Relaxed structures: ZrTiSi2

In ZrTiSi2, every Ti atom was replaced by Nb, Hf or Ta. Each began in the structure of ZrTiSi2, and the atoms and the lattice relaxed within its symmetry.

ZrTiSi2 (Pmmm), unstable to distortion according to a learned potential, relaxed in r2SCAN (VASP):
{"group": "Pmmm", "cell": {"a": 3.789, "b": 3.881, "c": 4.411}, "sites": [["Si", "1f", 0.5, 0.5, 0], ["Si", "1g", 0, 0.5, 0.5], ["Ti", "1d", 0.5, 0, 0.5], ["Zr", "1a", 0, 0, 0]]}

ZrTiSi2 (Pmmm), unstable to distortion according to a learned potential, relaxed in LDA (VASP):
{"group": "Pmmm", "cell": {"a": 3.734, "b": 3.846, "c": 4.323}, "sites": [["Si", "1f", 0.5, 0.5, 0], ["Si", "1g", 0, 0.5, 0.5], ["Ti", "1d", 0.5, 0, 0.5], ["Zr", "1a", 0, 0, 0]]}

ZrTiSi2 (Pmmm), unstable to distortion according to a learned potential, relaxed in RPBE (SIESTA):
{"group": "Pmmm", "cell": {"a": 3.814, "b": 3.882, "c": 4.532}, "sites": [["Si", "1f", 0.5, 0.5, 0], ["Si", "1g", 0, 0.5, 0.5], ["Ti", "1d", 0.5, 0, 0.5], ["Zr", "1a", 0, 0, 0]]}

ZrNbSi2 (Pmmm), unstable to distortion according to a learned potential, relaxed in r2SCAN (VASP):
{"group": "Pmmm", "cell": {"a": 3.737, "b": 3.803, "c": 4.747}, "sites": [["Nb", "1d", 0.5, 0, 0.5], ["Si", "1f", 0.5, 0.5, 0], ["Si", "1g", 0, 0.5, 0.5], ["Zr", "1a", 0, 0, 0]]}

ZrNbSi2 (Pmmm), unstable to distortion according to a learned potential, relaxed in RPBE (SIESTA):
{"group": "Pmmm", "cell": {"a": 3.764, "b": 3.832, "c": 4.793}, "sites": [["Nb", "1d", 0.5, 0, 0.5], ["Si", "1f", 0.5, 0.5, 0], ["Si", "1g", 0, 0.5, 0.5], ["Zr", "1a", 0, 0, 0]]}

ZrHfSi2 (Pmmm), unstable to distortion according to a learned potential, relaxed in r2SCAN (VASP):
{"group": "Pmmm", "cell": {"a": 3.775, "b": 3.89, "c": 4.881}, "sites": [["Hf", "1e", 0, 0.5, 0], ["Si", "1b", 0.5, 0, 0], ["Si", "1h", 0.5, 0.5, 0.5], ["Zr", "1c", 0, 0, 0.5]]}

ZrHfSi2 (Pmmm), unstable to distortion according to a learned potential, relaxed in LDA (VASP):
{"group": "Pmmm", "cell": {"a": 3.818, "b": 3.839, "c": 4.622}, "sites": [["Hf", "1e", 0, 0.5, 0], ["Si", "1b", 0.5, 0, 0], ["Si", "1h", 0.5, 0.5, 0.5], ["Zr", "1c", 0, 0, 0.5]]}

ZrHfSi2 (Pmmm), unstable to distortion according to a learned potential, relaxed in RPBE (SIESTA):
{"group": "Pmmm", "cell": {"a": 3.798, "b": 3.936, "c": 4.932}, "sites": [["Hf", "1e", 0, 0.5, 0], ["Si", "1b", 0.5, 0, 0], ["Si", "1h", 0.5, 0.5, 0.5], ["Zr", "1c", 0, 0, 0.5]]}

ZrTaSi2 (Pmmm), unstable to distortion according to a learned potential, relaxed in r2SCAN (VASP):
{"group": "Pmmm", "cell": {"a": 3.734, "b": 3.785, "c": 4.757}, "sites": [["Si", "1f", 0.5, 0.5, 0], ["Si", "1g", 0, 0.5, 0.5], ["Ta", "1d", 0.5, 0, 0.5], ["Zr", "1a", 0, 0, 0]]}

ZrTaSi2 (Pmmm), unstable to distortion according to a learned potential, relaxed in LDA (VASP):
{"group": "Pmmm", "cell": {"a": 3.684, "b": 3.776, "c": 4.656}, "sites": [["Si", "1f", 0.5, 0.5, 0], ["Si", "1g", 0, 0.5, 0.5], ["Ta", "1d", 0.5, 0, 0.5], ["Zr", "1a", 0, 0, 0]]}

ZrTaSi2 (Pmmm), unstable to distortion according to a learned potential, relaxed in RPBE (SIESTA):
{"group": "Pmmm", "cell": {"a": 3.766, "b": 3.81, "c": 4.805}, "sites": [["Si", "1f", 0.5, 0.5, 0], ["Si", "1g", 0, 0.5, 0.5], ["Ta", "1d", 0.5, 0, 0.5], ["Zr", "1a", 0, 0, 0]]}

ZrHfSi2 (Pmmm), held on the lattice of ZrTiSi2, relaxed in r2SCAN (VASP):
{"group": "Pmmm", "cell": {"a": 3.789, "b": 3.881, "c": 4.411}, "sites": [["Hf", "1d", 0.5, 0, 0.5], ["Si", "1f", 0.5, 0.5, 0], ["Si", "1g", 0, 0.5, 0.5], ["Zr", "1a", 0, 0, 0]]}

ZrHfSi2 (Pmmm), held on the lattice of ZrTiSi2, relaxed in LDA (VASP):
{"group": "Pmmm", "cell": {"a": 3.734, "b": 3.846, "c": 4.323}, "sites": [["Hf", "1d", 0.5, 0, 0.5], ["Si", "1f", 0.5, 0.5, 0], ["Si", "1g", 0, 0.5, 0.5], ["Zr", "1a", 0, 0, 0]]}

ZrHfSi2 (Pmmm), held on the lattice of ZrTiSi2, relaxed in RPBE (SIESTA):
{"group": "Pmmm", "cell": {"a": 3.814, "b": 3.882, "c": 4.532}, "sites": [["Hf", "1d", 0.5, 0, 0.5], ["Si", "1f", 0.5, 0.5, 0], ["Si", "1g", 0, 0.5, 0.5], ["Zr", "1a", 0, 0, 0]]}
